Hg2VO4 (Fd-3m)

The starting structure is that of Mg2VO4 (I41/amd), with Mg replaced by Hg.

Method
VASP relaxed the atoms and the lattice in PBE+U, with PBE PAW potentials (O, V_pv, Hg), a 520 eV cutoff, Gaussian smearing of 0.05 eV, U = 3.25 eV on V d and 5×5×5 k-points along the computed cell's own vectors. r2SCAN was run once at that geometry, with no U, from the same starting spins. The spins are collinear and spin–orbit coupling is left out, so no moment has an orbital part. An atom's moment is the part within a sphere round it, so the atoms' moments needn't add up to the cell's.

Computing times, on virtual CPUs of a shared server
Method | k-points | Work | Runs | Total CPU time
PBE+U (VASP) | 5×5×5 | 1 cell of 14 atoms, relaxed | 5 | 3.9 h
r2SCAN (VASP) | 5×5×5 | 1 cell of 14 atoms, fixed geometry | 1 | 28 min
A total includes any relaxation, mostly from another method's geometry, and further runs for band edges, spin states, other properties or references, whose cells and meshes can differ.

A machine-learned potential finds that the relaxed structure, once disturbed, distorts and gains about 107 meV per atom or more. The PBE+U formation energy is against the pure elements, each relaxed by the same method but with no U on V. It includes the fitted corrections of Wang et al. (2021) that the Materials Project uses: −0.687 eV for each O and −1.700 eV for each V. In a test on known compounds, such values lay typically 0.05 eV per atom from measured enthalpies, and over 0.18 in one case of ten. It doesn't show whether the crystal is stable against other compounds.

Results
Property | Method and value
Net spin moment of the 14-atom cell | PBE+U gives 0.00 μB, r2SCAN gives 0.00 μB
Formation energy | PBE+U gives −1.345 eV/atom
Volume | PBE+U gives 14.96 Å³ per atom

In PBE+U the state given has no atom with a moment of 0.1 μB or more, and a gap at the computed k-points. Its spins started with sizes of 3 μB on V. The crystal was first relaxed from a start with parallel spins, and two other patterns of signs were then tried at that geometry. Both ended with much the same moments as the first. An order that wasn't tried may lie lower. The relaxation kept the symmetry of the atoms and their starting spins. Any distortions of under 0.02 Å were then averaged out. The crystal started in the space group I41/amd and ended in Fd-3m.

Structure
The crystal is cubic (Fd-3m). Its 14-atom cell in POSCAR format:
Hg2VO4
1.0
-3.3332 3.3332 4.7139
3.3332 -3.3332 4.7139
3.3332 3.3332 -4.7139
O V Hg
8 2 4
Direct
0.5743 0.8581 0.7162
0.6081 0.3919 0.2162
0.6081 0.3919 0.7838
0.6081 0.8243 0.2162
0.1419 0.8581 0.7162
0.1419 0.4257 0.2838
0.1757 0.3919 0.7838
0.1419 0.8581 0.2838
0.5 0.5 0
0.25 0.75 0.5
0.875 0.125 0.25
0.875 0.625 0.75
0.875 0.125 0.75
0.375 0.125 0.25

Spin moments in μB, in the same order of atoms:
PBE+U: 0.00 0.00 0.00 0.00 0.00 0.00 0.00 0.00 0.00 0.00 0.00 0.00 0.00 0.00
r2SCAN: 0.00 0.00 0.00 0.00 0.00 0.00 0.00 0.00 0.00 0.00 0.00 0.00 0.00 0.00